Crystal record: Ca3Y2ScPt6 (C2)

This crystal was built from CaYPt2 (Amm2) by replacing 33.3% of the Y by Sc in an ordered pattern.

We optimised the atoms and lattice with plane-wave r2SCAN, keeping the symmetry. For comparison we relaxed it with the hybrid HSE06 and PBEsol.

Computing times, on virtual CPUs of a shared AMD EPYC server
Method | k-points | One run
r2SCAN | 6×5×5 | 3 min on 1 CPU
PBEsol | 6×5×5 | 1.8 min on 1 CPU
r2SCAN+SOC | 6×5×5 | 1.7 min on 6 CPUs
HSE06 | 6×5×5 | 1.7 min on 8 CPUs
One run is the wall time to compute the 12-atom cell from scratch, at fixed geometry with those k-points, plus any analysis of its bands, orbitals and charges, which differs between methods.

HSE06 tends to make a metal's bands too wide and its moments too large, so a GGA is often nearer to measurement. The density of states is a broadened average over interpolated bands, and can be 20% or more from the value at the Fermi level itself.

The crystal is monoclinic (C2). Its primitive cell in POSCAR format:
Ca3Y2ScPt6
1.0
-4.3651 -3.7827 0
4.3609 -1.8865 5.2678
-4.3609 1.8865 5.2678
Ca Sc Y Pt
3 1 2 6
Direct
0.002 0.9978 0.0036
0.3333 0.6671 0.3338
0.6647 0.3369 0.6645
0.8333 0.8871 0.5537
0.1702 0.5515 0.8863
0.4965 0.2197 0.2181
0.9869 0.2667 0.2823
0.3333 0.9389 0.6056
0.6798 0.6156 0.9333
0.8333 0.613 0.2797
0.1548 0.2625 0.6096
0.5118 0.9429 0.9291

Property | r2SCAN | HSE06 | PBEsol
Formation energy (eV/atom) | −1.124 | −1.121 | −0.977
Volume per atom (Å³) | 21.71 | 21.88 | 21.11
Bulk modulus (GPa) | n/a | n/a | 89
Density of states within 0.4 eV of E_F (states/eV per atom) | 0.45 | 0.37 | 0.48
Shear modulus (GPa) | n/a | n/a | 32
Debye temperature from elasticity (K) | n/a | n/a | 217

It has no band gap in r2SCAN. It has none in HSE06 either.

At 0 K, r2SCAN finds no imaginary vibration at the zone centre. Its r2SCAN energy of mixing from CaYPt2 and CaScPt2 in the Amm2 structure is +4 meV/atom.